Relaxed structures from a DFT study of Mo on Dy's site in Dy2O3 (Ia-3)

They can include metastable forms and reference structures, such as a clean host or a free molecule. Learned potentials proposed many of the starting structures, and made any amorphous part.

A periodic cell (Dy31MoO48, charge +2, net moment 1 μB), relaxed in DD-RSH-CAM:
80
Lattice="0 0 -10.5989 0 10.5989 0 10.5989 0 0" pbc="T T T"
Dy 7.958 2.275 -10.575
Dy 2.65 2.988 -10.55
O 9.286 9.36 -9.786
O 3.832 1.377 -9.564
O 6.825 3.914 -9.563
O 1.494 6.724 -9.563
O 9.783 1.311 -9.363
O 1.237 9.784 -9.29
O 1.036 3.832 -9.224
O 6.355 6.819 -9.247
O 4.171 9.105 -9.237
O 6.723 1.038 -9.106
O 3.92 4.247 -9.104
O 9.233 6.427 -9.108
Dy 5.319 2.66 -8.287
Dy 0.025 7.959 -8.326
Dy 2.987 0.051 -7.95
Dy 7.616 5.32 -7.951
Dy 8.322 10.573 -7.962
Dy 2.313 5.32 -7.941
Dy 0.05 2.651 -7.613
Dy 5.277 7.948 -7.62
O 1.376 1.037 -6.768
O 9.243 4.243 -6.821
O 3.917 6.356 -6.787
O 6.683 9.559 -6.829
O 4.246 1.497 -6.68
O 6.355 3.815 -6.683
O 1.037 6.826 -6.687
O 9.559 9.103 -6.727
O 9.105 1.364 -6.429
O 1.496 3.92 -6.354
O 6.783 6.681 -6.359
O 3.779 9.244 -6.358
Dy 5.298 0 -5.302
Dy 10.598 -0.001 -5.302
Dy 2.659 2.314 -5.281
Dy 7.947 2.981 -5.323
Dy -0.001 5.299 -5.302
Dy 5.298 5.299 -5.302
Dy 2.649 7.617 -5.281
Dy 7.937 8.284 -5.323
O 6.818 1.354 -4.245
O 3.814 3.918 -4.245
O 9.1 6.677 -4.25
O 1.492 9.234 -4.174
O 1.037 1.495 -3.877
O 9.559 3.772 -3.917
O 4.241 6.784 -3.92
O 6.35 9.101 -3.924
O 3.914 1.038 -3.775
O 6.68 4.242 -3.817
O 1.353 6.356 -3.782
O 9.22 9.561 -3.835
Dy 5.319 2.65 -2.984
Dy 10.546 7.948 -2.991
Dy 2.981 5.278 -2.654
Dy 8.283 5.279 -2.663
Dy 7.609 10.546 -2.653
Dy 2.274 0.026 -2.642
Dy 10.572 2.639 -2.278
Dy 5.278 7.938 -2.317
O 1.364 4.172 -1.496
O 6.677 6.351 -1.5
O 3.873 9.56 -1.498
O 6.426 1.493 -1.367
O 4.242 3.78 -1.357
O 9.56 6.766 -1.38
O 9.359 0.814 -1.314
O 0.814 9.287 -1.241
O 9.102 3.874 -1.041
O 3.771 6.684 -1.042
O 6.765 9.221 -1.04
O 1.31 1.238 -0.817
Dy 7.947 7.61 -0.054
Dy 5.298 0 -0.003
Mo 10.598 0 -0.002
Dy 5.298 5.299 -0.002
Dy 10.597 5.299 -0.002
Dy 2.638 8.323 -0.029

A periodic cell (Dy31MoO48, charge +1, net moment 2 μB), relaxed in DD-RSH-CAM:
80
Lattice="0 0 -10.5989 0 10.5989 0 10.5989 0 0" pbc="T T T"
Dy 7.969 2.278 -10.566
Dy 2.639 2.982 -10.564
O 9.243 9.345 -9.745
O 3.823 1.378 -9.558
O 6.816 3.924 -9.555
O 1.494 6.711 -9.565
O 9.685 1.383 -9.306
O 1.277 9.739 -9.272
O 1.041 3.83 -9.222
O 6.356 6.821 -9.244
O 4.192 9.11 -9.237
O 6.701 1.036 -9.102
O 3.92 4.246 -9.102
O 9.235 6.417 -9.106
Dy 5.318 2.657 -8.289
Dy 0.03 7.982 -8.34
Dy 2.979 0.035 -7.958
Dy 7.617 5.318 -7.954
Dy 8.331 10.592 -7.972
Dy 2.308 5.32 -7.947
Dy 0.022 2.639 -7.624
Dy 5.277 7.953 -7.62
O 1.374 1.043 -6.775
O 9.237 4.248 -6.816
O 3.92 6.351 -6.79
O 6.679 9.556 -6.825
O 4.243 1.5 -6.679
O 6.353 3.814 -6.679
O 1.036 6.823 -6.688
O 9.561 9.104 -6.723
O 9.104 1.366 -6.392
O 1.499 3.923 -6.353
O 6.787 6.68 -6.359
O 3.782 9.241 -6.358
Dy 5.299 0 -5.303
Dy 2.651 2.307 -5.279
Dy 7.95 2.984 -5.316
Dy -0.001 5.298 -5.301
Dy 5.3 5.301 -5.301
Dy 2.646 7.616 -5.29
Dy 7.944 8.29 -5.322
Dy 0 10.598 -5.304
O 9.099 6.674 -4.252
O 6.815 1.358 -4.244
O 3.812 3.918 -4.248
O 1.493 9.232 -4.21
O 1.033 1.493 -3.881
O 9.559 3.773 -3.914
O 4.241 6.785 -3.925
O 6.352 9.099 -3.926
O 3.919 1.041 -3.78
O 6.676 4.244 -3.812
O 1.36 6.352 -3.788
O 9.223 9.557 -3.83
Dy 5.316 2.644 -2.982
Dy 10.572 7.96 -2.98
Dy 2.981 5.278 -2.651
Dy 8.286 5.282 -2.658
Dy 2.267 0.009 -2.631
Dy 7.617 10.561 -2.645
Dy 10.569 2.617 -2.263
Dy 5.282 7.94 -2.317
O 1.361 4.183 -1.496
O 6.675 6.351 -1.5
O 3.896 9.56 -1.503
O 6.407 1.49 -1.367
O 4.241 3.779 -1.359
O 9.557 6.767 -1.382
O 9.318 0.861 -1.333
O 0.913 9.213 -1.299
O 3.779 6.675 -1.05
O 9.101 3.887 -1.041
O 6.771 9.22 -1.043
O 1.351 1.252 -0.856
Dy 5.297 0.001 -0.004
Mo 10.598 -0.001 -0.003
Dy 5.297 5.299 -0.002
Dy 10.596 5.298 -0.001
Dy 7.959 7.616 -0.043
Dy 2.628 8.321 -0.035

A periodic cell (Dy31MoO48, net moment 3 μB), relaxed in DD-RSH-CAM:
80
Lattice="0 0 -10.5989 0 10.5989 0 10.5989 0 0" pbc="T T T"
Dy 7.981 2.268 -10.587
Dy 2.63 2.972 -10.583
O 3.82 1.376 -9.557
O 6.812 3.921 -9.556
O 1.497 6.693 -9.563
O 9.182 9.278 -9.645
O 9.639 1.417 -9.28
O 1.043 3.821 -9.225
O 6.351 6.81 -9.239
O 4.221 9.106 -9.234
O 1.32 9.64 -9.184
O 6.692 1.038 -9.103
O 3.925 4.25 -9.102
O 9.231 6.374 -9.111
Dy 5.31 2.652 -8.294
Dy 0.014 7.982 -8.333
Dy 2.971 0.017 -7.97
Dy 7.614 5.311 -7.958
Dy 8.329 10.58 -7.986
Dy 2.306 5.311 -7.95
Dy 0.016 2.631 -7.629
Dy 5.29 7.956 -7.618
O 1.375 1.044 -6.78
O 9.233 4.245 -6.815
O 3.923 6.353 -6.794
O 6.676 9.556 -6.814
O 4.25 1.499 -6.675
O 6.352 3.807 -6.677
O 1.044 6.813 -6.68
O 9.562 9.102 -6.695
O 9.105 1.367 -6.379
O 1.498 3.926 -6.351
O 6.789 6.674 -6.353
O 3.785 9.235 -6.357
Dy 10.596 0.001 -5.3
Dy 2.65 2.307 -5.291
Dy 7.956 2.983 -5.31
Dy 5.296 5.298 -5.304
Dy 10.596 5.301 -5.303
Dy 2.642 7.615 -5.29
Dy 7.948 8.292 -5.317
Dy 5.297 10.597 -5.3
O 9.096 6.673 -4.25
O 6.809 1.362 -4.25
O 3.806 3.924 -4.248
O 1.489 9.232 -4.228
O 1.037 1.498 -3.908
O 9.555 3.787 -3.924
O 4.247 6.789 -3.928
O 6.349 9.097 -3.927
O 3.92 1.045 -3.788
O 6.673 4.248 -3.812
O 1.362 6.351 -3.791
O 9.22 9.552 -3.822
Dy 5.311 2.643 -2.986
Dy 10.584 7.966 -2.975
Dy 8.291 5.283 -2.652
Dy 2.267 0.014 -2.619
Dy 2.982 5.291 -2.644
Dy 7.625 10.585 -2.635
Dy 10.579 2.615 -2.271
Dy 5.282 7.949 -2.309
O 1.366 4.222 -1.495
O 6.673 6.351 -1.504
O 3.905 9.563 -1.499
O 9.277 0.956 -1.418
O 6.372 1.49 -1.369
O 4.243 3.786 -1.366
O 9.551 6.779 -1.38
O 0.955 9.183 -1.323
O 1.416 1.321 -0.961
O 9.101 3.906 -1.038
O 3.786 6.677 -1.045
O 6.778 9.221 -1.049
Mo 0 0.001 -0.002
Dy 0 5.301 -0.004
Dy 5.3 5.298 -0.004
Dy 7.965 7.626 -0.017
Dy 2.614 8.33 -0.021
Dy 5.3 10.597 -0.001

A periodic cell (Dy31MoO48, charge -1, net moment 2 μB), relaxed in DD-RSH-CAM:
80
Lattice="0 0 -10.5989 0 10.5989 0 10.5989 0 0" pbc="T T T"
Mo 0.04 0.041 -10.56
Dy 7.982 2.277 -10.587
Dy 2.549 2.918 -10.483
O 3.938 1.388 -9.635
O 6.807 3.931 -9.561
O 1.496 6.71 -9.567
O 9.188 9.288 -9.631
O 9.586 1.429 -9.276
O 0.965 3.939 -9.213
O 6.34 6.818 -9.239
O 4.223 9.126 -9.242
O 1.324 9.587 -9.172
O 6.708 1.034 -9.103
O 3.912 4.259 -9.087
O 9.217 6.396 -9.115
Dy 5.314 2.653 -8.31
Dy 0.013 7.983 -8.323
Dy 2.917 0.117 -8.051
Dy 7.622 5.307 -7.958
Dy 8.331 10.587 -7.979
Dy 2.29 5.315 -7.948
Dy 0.117 2.55 -7.683
Dy 5.263 7.972 -7.621
O 9.247 4.243 -6.828
O 3.918 6.359 -6.79
O 6.673 9.55 -6.818
O 1.387 0.966 -6.662
O 4.258 1.515 -6.688
O 6.358 3.811 -6.682
O 1.039 6.808 -6.67
O 9.55 9.092 -6.68
O 9.125 1.359 -6.377
O 6.782 6.673 -6.355
O 3.772 9.248 -6.358
O 1.514 3.913 -6.342
Dy 5.284 -0.001 -5.324
Dy 2.652 2.291 -5.287
Dy 7.972 2.981 -5.337
Dy 5.291 5.292 -5.31
Dy 10.597 5.278 -5.316
Dy 2.642 7.624 -5.294
Dy 7.938 8.282 -5.313
Dy 10.586 10.593 -5.272
O 6.817 1.362 -4.261
O 9.099 6.665 -4.26
O 3.81 3.919 -4.242
O 1.486 9.218 -4.205
O 1.033 1.497 -3.892
O 9.549 3.783 -3.928
O 4.245 6.783 -3.928
O 6.34 9.101 -3.936
O 3.93 1.04 -3.793
O 6.672 4.246 -3.818
O 1.36 6.341 -3.783
O 9.211 9.528 -3.803
Dy 5.306 2.643 -2.977
Dy 10.584 7.961 -2.967
Dy 8.281 5.287 -2.662
Dy 2.277 0.014 -2.618
Dy 2.979 5.264 -2.629
Dy 7.634 10.586 -2.64
Dy 10.587 2.622 -2.269
Dy 5.287 7.939 -2.319
O 1.358 4.224 -1.474
O 6.664 6.341 -1.5
O 3.92 9.552 -1.509
O 9.287 0.97 -1.412
O 6.394 1.487 -1.383
O 4.242 3.774 -1.353
O 9.526 6.798 -1.389
O 0.969 9.188 -1.313
O 3.782 6.673 -1.051
O 6.797 9.212 -1.074
O 1.428 1.325 -1.014
O 9.091 3.921 -1.049
Dy 5.277 5.285 -0.002
Dy 10.592 5.329 -0.014
Dy 7.96 7.635 -0.016
Dy 2.622 8.332 -0.013
Dy 5.328 10.588 -0.009
